Relaxed structures: Ti2AgPdGa2

In Ti2AgPdGa2 at 12 GPa, every Pd atom was replaced by Cu or Zn. Each began in the structure of Ti2AgPdGa2, and the atoms and the lattice relaxed at 12 GPa within its symmetry.

Ti2AgPdGa2 (P-6m2), at 12 GPa, relaxed in r2SCAN (our DFT code):
{"group": "P-6m2", "cell": {"a": 4.329, "c": 5.375}, "sites": [["Ag", "1d", "1/3", "2/3", 0.5], ["Ga", "1b", 0, 0, 0.5], ["Ga", "1c", "1/3", "2/3", 0], ["Pd", "1a", 0, 0, 0], ["Ti", "2i", "2/3", "1/3", 0.2443]]}

Ti2AgPdGa2 (P-6m2), at 12 GPa, relaxed in rev-vdW-DF2 (VASP):
{"group": "P-6m2", "cell": {"a": 4.332, "c": 5.353}, "sites": [["Ag", "1d", "1/3", "2/3", 0.5], ["Ga", "1b", 0, 0, 0.5], ["Ga", "1c", "1/3", "2/3", 0], ["Pd", "1a", 0, 0, 0], ["Ti", "2i", "2/3", "1/3", 0.2443]]}

Ti2AgPdGa2 (P-6m2), at 12 GPa, relaxed in r2SCAN+SOC (our DFT code):
{"group": "P-6m2", "cell": {"a": 4.327, "c": 5.378}, "sites": [["Ag", "1d", "1/3", "2/3", 0.5], ["Ga", "1b", 0, 0, 0.5], ["Ga", "1c", "1/3", "2/3", 0], ["Pd", "1a", 0, 0, 0], ["Ti", "2i", "2/3", "1/3", 0.2443]]}

Ti2AgPdGa2 (P-6m2), at 12 GPa, relaxed in OFR2 (VASP):
{"group": "P-6m2", "cell": {"a": 4.306, "c": 5.343}, "sites": [["Ag", "1d", "1/3", "2/3", 0.5], ["Ga", "1b", 0, 0, 0.5], ["Ga", "1c", "1/3", "2/3", 0], ["Pd", "1a", 0, 0, 0], ["Ti", "2i", "2/3", "1/3", 0.2444]]}

Ti2AgCuGa2 (P-6m2), at 12 GPa, relaxed in r2SCAN (our DFT code):
{"group": "P-6m2", "cell": {"a": 4.22, "c": 5.514}, "sites": [["Ag", "1d", "1/3", "2/3", 0.5], ["Cu", "1a", 0, 0, 0], ["Ga", "1b", 0, 0, 0.5], ["Ga", "1c", "1/3", "2/3", 0], ["Ti", "2i", "2/3", "1/3", 0.2425]]}

Ti2AgCuGa2 (P-6m2), at 12 GPa, relaxed in PBEsol (our DFT code):
{"group": "P-6m2", "cell": {"a": 4.203, "c": 5.45}, "sites": [["Ag", "1d", "1/3", "2/3", 0.5], ["Cu", "1a", 0, 0, 0], ["Ga", "1b", 0, 0, 0.5], ["Ga", "1c", "1/3", "2/3", 0], ["Ti", "2i", "2/3", "1/3", 0.2424]]}

Ti2AgCuGa2 (P-6m2), at 12 GPa, relaxed in r2SCAN+SOC (our DFT code):
{"group": "P-6m2", "cell": {"a": 4.218, "c": 5.515}, "sites": [["Ag", "1d", "1/3", "2/3", 0.5], ["Cu", "1a", 0, 0, 0], ["Ga", "1b", 0, 0, 0.5], ["Ga", "1c", "1/3", "2/3", 0], ["Ti", "2i", "2/3", "1/3", 0.2425]]}

Ti2AgCuGa2 (P-6m2), at 12 GPa, relaxed in OFR2 (VASP):
{"group": "P-6m2", "cell": {"a": 4.2, "c": 5.473}, "sites": [["Ag", "1d", "1/3", "2/3", 0.5], ["Cu", "1a", 0, 0, 0], ["Ga", "1b", 0, 0, 0.5], ["Ga", "1c", "1/3", "2/3", 0], ["Ti", "2i", "2/3", "1/3", 0.2426]]}

Ti2AgCuGa2 (P-6m2), at 12 GPa, relaxed in HSE06 (our DFT code):
{"group": "P-6m2", "cell": {"a": 4.23, "c": 5.525}, "sites": [["Ag", "1d", "1/3", "2/3", 0.5], ["Cu", "1a", 0, 0, 0], ["Ga", "1b", 0, 0, 0.5], ["Ga", "1c", "1/3", "2/3", 0], ["Ti", "2i", "2/3", "1/3", 0.2419]]}

Ti2AgZnGa2 (P-6m2), at 12 GPa, relaxed in r2SCAN (our DFT code):
{"group": "P-6m2", "cell": {"a": 4.221, "c": 5.643}, "sites": [["Ag", "1d", "1/3", "2/3", 0.5], ["Ga", "1b", 0, 0, 0.5], ["Ga", "1c", "1/3", "2/3", 0], ["Ti", "2i", "2/3", "1/3", 0.2457], ["Zn", "1a", 0, 0, 0]]}

Ti2AgZnGa2 (P-6m2), at 12 GPa, relaxed in PBEsol (our DFT code):
{"group": "P-6m2", "cell": {"a": 4.202, "c": 5.59}, "sites": [["Ag", "1d", "1/3", "2/3", 0.5], ["Ga", "1b", 0, 0, 0.5], ["Ga", "1c", "1/3", "2/3", 0], ["Ti", "2i", "2/3", "1/3", 0.2448], ["Zn", "1a", 0, 0, 0]]}

Ti2AgZnGa2 (P-6m2), at 12 GPa, relaxed in rev-vdW-DF2 (VASP):
{"group": "P-6m2", "cell": {"a": 4.228, "c": 5.62}, "sites": [["Ag", "1d", "1/3", "2/3", 0.5], ["Ga", "1b", 0, 0, 0.5], ["Ga", "1c", "1/3", "2/3", 0], ["Ti", "2i", "2/3", "1/3", 0.245], ["Zn", "1a", 0, 0, 0]]}

Ti2AgZnGa2 (P-6m2), at 12 GPa, relaxed in r2SCAN+SOC (our DFT code):
{"group": "P-6m2", "cell": {"a": 4.22, "c": 5.643}, "sites": [["Ag", "1d", "1/3", "2/3", 0.5], ["Ga", "1b", 0, 0, 0.5], ["Ga", "1c", "1/3", "2/3", 0], ["Ti", "2i", "2/3", "1/3", 0.2456], ["Zn", "1a", 0, 0, 0]]}

Ti2AgZnGa2 (P-6m2), at 12 GPa, relaxed in OFR2 (VASP):
{"group": "P-6m2", "cell": {"a": 4.201, "c": 5.602}, "sites": [["Ag", "1d", "1/3", "2/3", 0.5], ["Ga", "1b", 0, 0, 0.5], ["Ga", "1c", "1/3", "2/3", 0], ["Ti", "2i", "2/3", "1/3", 0.2456], ["Zn", "1a", 0, 0, 0]]}

Ti2AgZnGa2 (P-6m2), at 12 GPa, relaxed in HSE06 (our DFT code):
{"group": "P-6m2", "cell": {"a": 4.233, "c": 5.643}, "sites": [["Ag", "1d", "1/3", "2/3", 0.5], ["Ga", "1b", 0, 0, 0.5], ["Ga", "1c", "1/3", "2/3", 0], ["Ti", "2i", "2/3", "1/3", 0.2472], ["Zn", "1a", 0, 0, 0]]}
